Relaxed structures: Y2ScRh3

In Y2ScRh3, one Sc atom in 4 was replaced by Mg or Cd. All runs used one cell of 24 atoms, in which the atoms and the lattice relaxed.

Y2ScRh3 (P4/mmm), relaxed in r2SCAN (VASP):
{"group": "P4/mmm", "cell": {"a": 3.323, "c": 10.218}, "sites": [["Rh", "1d", 0.5, 0.5, 0.5], ["Rh", "2h", 0.5, 0.5, 0.1516], ["Sc", "1a", 0, 0, 0], ["Y", "2g", 0, 0, 0.3275]]}

Y2ScRh3 (P4/mmm), relaxed in PBEsol (VASP):
{"group": "P4/mmm", "cell": {"a": 3.291, "c": 10.113}, "sites": [["Rh", "1d", 0.5, 0.5, 0.5], ["Rh", "2h", 0.5, 0.5, 0.1519], ["Sc", "1a", 0, 0, 0], ["Y", "2g", 0, 0, 0.3275]]}

Y2ScRh3 (P4/mmm), relaxed in BEEF-vdW (VASP):
{"group": "P4/mmm", "cell": {"a": 3.356, "c": 10.256}, "sites": [["Rh", "1d", 0.5, 0.5, 0.5], ["Rh", "2h", 0.5, 0.5, 0.1519], ["Sc", "1a", 0, 0, 0], ["Y", "2g", 0, 0, 0.3274]]}

Mg substituting for Sc in Y2ScRh3 (P4/mmm), 1 in 4, relaxed in r2SCAN (VASP):
{"group": "I4/mmm", "cell": {"a": 6.649, "c": 20.25}, "sites": [["Mg", "2a", 0, 0, 0], ["Rh", "8f", 0.25, 0.25, 0.25], ["Rh", "16m", 0.2476, 0.2476, 0.424], ["Sc", "2b", 0, 0, 0.5], ["Sc", "4c", 0, 0.5, 0], ["Y", "4e", 0, 0, 0.1603], ["Y", "4e", 0, 0, 0.335], ["Y", "8g", 0, 0.5, 0.1637]]}

Mg substituting for Sc in Y2ScRh3 (P4/mmm), 1 in 4, relaxed in PBEsol (VASP):
{"group": "I4/mmm", "cell": {"a": 6.589, "c": 20.033}, "sites": [["Mg", "2a", 0, 0, 0], ["Rh", "8f", 0.25, 0.25, 0.25], ["Rh", "16m", 0.2471, 0.2471, 0.4236], ["Sc", "2b", 0, 0, 0.5], ["Sc", "4c", 0, 0.5, 0], ["Y", "4e", 0, 0, 0.1603], ["Y", "4e", 0, 0, 0.3348], ["Y", "8g", 0, 0.5, 0.1637]]}

Mg substituting for Sc in Y2ScRh3 (P4/mmm), 1 in 4, relaxed in BEEF-vdW (VASP):
{"group": "I4/mmm", "cell": {"a": 6.717, "c": 20.354}, "sites": [["Mg", "2a", 0, 0, 0], ["Rh", "8f", 0.25, 0.25, 0.25], ["Rh", "16m", 0.2471, 0.2471, 0.4237], ["Sc", "2b", 0, 0, 0.5], ["Sc", "4c", 0, 0.5, 0], ["Y", "4e", 0, 0, 0.1603], ["Y", "4e", 0, 0, 0.335], ["Y", "8g", 0, 0.5, 0.1637]]}

Cd substituting for Sc in Y2ScRh3 (P4/mmm), 1 in 4, relaxed in r2SCAN (VASP):
{"group": "I4/mmm", "cell": {"a": 6.684, "c": 20.131}, "sites": [["Cd", "2a", 0, 0, 0], ["Rh", "8f", 0.25, 0.25, 0.25], ["Rh", "16m", 0.2439, 0.2439, 0.4232], ["Sc", "2b", 0, 0, 0.5], ["Sc", "4c", 0, 0.5, 0], ["Y", "4e", 0, 0, 0.1585], ["Y", "4e", 0, 0, 0.3335], ["Y", "8g", 0, 0.5, 0.1639]]}

Cd substituting for Sc in Y2ScRh3 (P4/mmm), 1 in 4, relaxed in PBEsol (VASP):
{"group": "I4/mmm", "cell": {"a": 6.621, "c": 19.916}, "sites": [["Cd", "2a", 0, 0, 0], ["Rh", "8f", 0.25, 0.25, 0.25], ["Rh", "16m", 0.2437, 0.2437, 0.423], ["Sc", "2b", 0, 0, 0.5], ["Sc", "4c", 0, 0.5, 0], ["Y", "4e", 0, 0, 0.1583], ["Y", "4e", 0, 0, 0.3333], ["Y", "8g", 0, 0.5, 0.1639]]}

Cd substituting for Sc in Y2ScRh3 (P4/mmm), 1 in 4, relaxed in BEEF-vdW (VASP):
{"group": "I4/mmm", "cell": {"a": 6.752, "c": 20.258}, "sites": [["Cd", "2a", 0, 0, 0], ["Rh", "8f", 0.25, 0.25, 0.25], ["Rh", "16m", 0.2431, 0.2431, 0.4228], ["Sc", "2b", 0, 0, 0.5], ["Sc", "4c", 0, 0.5, 0], ["Y", "4e", 0, 0, 0.1585], ["Y", "4e", 0, 0, 0.3334], ["Y", "8g", 0, 0.5, 0.1639]]}
